Relaxed structures: W3MoSe3Te5

In W3MoSe3Te5, one Se atom in 6 (site 1 of 3) was replaced by P or As. All runs used one cell of 24 atoms, in which the atoms and the lattice relaxed.

W3MoSe3Te5 (Pm), relaxed in PBE+D3(BJ) (VASP):
{"group": "Pm", "cell": {"a": 6.17, "b": 3.387, "c": 13.304, "beta": 94.06}, "sites": [["Mo", "1a", 0.0315, 0, 0.5099], ["Se", "1a", 0.1995, 0, 0.9149], ["Se", "1a", 0.2683, 0, 0.3608], ["Se", "1a", 0.89, 0, 0.1499], ["Te", "1a", 0.6563, 0, 0.6113], ["Te", "1b", 0.1585, 0.5, 0.6616], ["Te", "1b", 0.3818, 0.5, 0.1295], ["Te", "1b", 0.6848, 0.5, 0.8519], ["Te", "1b", 0.7638, 0.5, 0.3867], ["W", "1a", 0.6042, 0, 0.0031], ["W", "1b", 0.3863, 0.5, 0.4935], ["W", "1b", 0.975, 0.5, 0.0174]]}

W3MoSe3Te5 (Pm), relaxed in r2SCAN+rVV10 (VASP):
{"group": "Pm", "cell": {"a": 6.178, "b": 3.402, "c": 13.993, "beta": 93.67}, "sites": [["Mo", "1b", 0.0302, 0.5, 0.5087], ["Se", "1b", 0.2016, 0.5, 0.9207], ["Se", "1b", 0.2704, 0.5, 0.3682], ["Se", "1b", 0.892, 0.5, 0.1425], ["Te", "1a", 0.1528, 0, 0.6517], ["Te", "1a", 0.3822, 0, 0.1241], ["Te", "1a", 0.687, 0, 0.8616], ["Te", "1a", 0.7635, 0, 0.391], ["Te", "1b", 0.652, 0.5, 0.6065], ["W", "1a", 0.3846, 0, 0.4934], ["W", "1a", 0.9758, 0, 0.0176], ["W", "1b", 0.608, 0.5, 0.0044]]}

P substituting for Se (site 1 of 3) in W3MoSe3Te5 (Pm), 1 in 6, relaxed in PBE+D3(BJ) (VASP):
24
Lattice="0 -6.7951 0 6.1962 -3.3976 0.1881 0.4713 3.3976 13.0629" pbc="T T T"
W 2.44 -5.096 0.089
W 0.132 -6.712 0.178
W 0.132 -3.481 0.178
Te 3.879 -6.804 1.76
Te 3.879 -3.389 1.76
Se 0.72 -1.699 1.908
Se 0.781 -5.096 2.015
Se 4.724 -5.096 4.832
Se 4.731 -1.699 4.846
Te 1.668 -3.401 5.099
Te 1.668 0.003 5.099
W 4.07 -6.789 6.575
W 4.07 -3.404 6.575
Mo 6.271 -5.096 6.856
Mo 6.265 -1.699 6.877
Te 2.459 -5.096 8.066
Te 2.461 -1.699 8.055
Te 5.551 -6.781 8.859
Te 5.551 -3.412 8.859
Te 2.307 -3.389 11.117
Te 2.307 -0.009 11.117
Se 5.377 -1.699 12.072
P 5.281 -5.096 12.413
W 2.897 1.699 13.11

As substituting for Se (site 1 of 3) in W3MoSe3Te5 (Pm), 1 in 6, relaxed in PBE+D3(BJ) (VASP):
24
Lattice="0 -6.8041 0 6.2179 -3.4021 0.1639 0.4269 3.4021 12.9679" pbc="T T T"
W 2.426 -5.103 0.08
W 0.138 -6.769 0.196
W 0.138 -3.437 0.196
Te 3.889 -6.82 1.728
Te 3.889 -3.386 1.728
Se 0.759 -5.103 1.991
Se 0.722 -1.701 1.957
Se 4.722 -5.103 4.785
Se 4.73 -1.701 4.792
Te 1.656 -3.404 5.065
Te 1.656 0.002 5.065
W 4.075 -6.802 6.525
W 4.075 -3.404 6.525
Mo 6.279 -5.103 6.803
Mo 6.278 -1.701 6.815
Te 2.462 -5.103 8.006
Te 2.463 -1.701 8
Te 5.564 -6.791 8.802
Te 5.564 -3.415 8.802
Te 2.253 -3.396 11.027
Te 2.253 -0.006 11.027
Se 5.318 -1.701 11.966
As 5.261 -5.103 12.06
W 2.821 1.701 13.022

As substituting for Se (site 1 of 3) in W3MoSe3Te5 (Pm), 1 in 6, relaxed in r2SCAN+rVV10 (VASP):
24
Lattice="0 -6.8545 0 6.2213 -3.4273 0.1942 0.4719 3.4273 13.6614" pbc="T T T"
W 2.442 -5.141 0.112
W 0.175 -6.8 0.219
W 0.175 -3.482 0.219
Te 3.9 -6.871 1.761
Te 3.9 -3.41 1.761
Se 0.781 -5.141 2.018
Se 0.73 -1.714 1.952
Se 4.72 -5.141 5.153
Se 4.725 -1.714 5.159
Te 1.662 -3.429 5.392
Te 1.662 0.002 5.392
W 4.073 -6.852 6.876
W 4.073 -3.429 6.876
Mo 6.276 -5.141 7.158
Mo 6.275 -1.714 7.168
Te 2.465 -5.141 8.374
Te 2.465 -1.714 8.369
Te 5.575 -6.848 9.131
Te 5.575 -3.434 9.131
Te 2.33 -3.415 11.753
Te 2.33 -0.012 11.753
Se 5.416 -1.714 12.712
As 5.334 -5.141 12.908
W 2.871 1.714 13.731
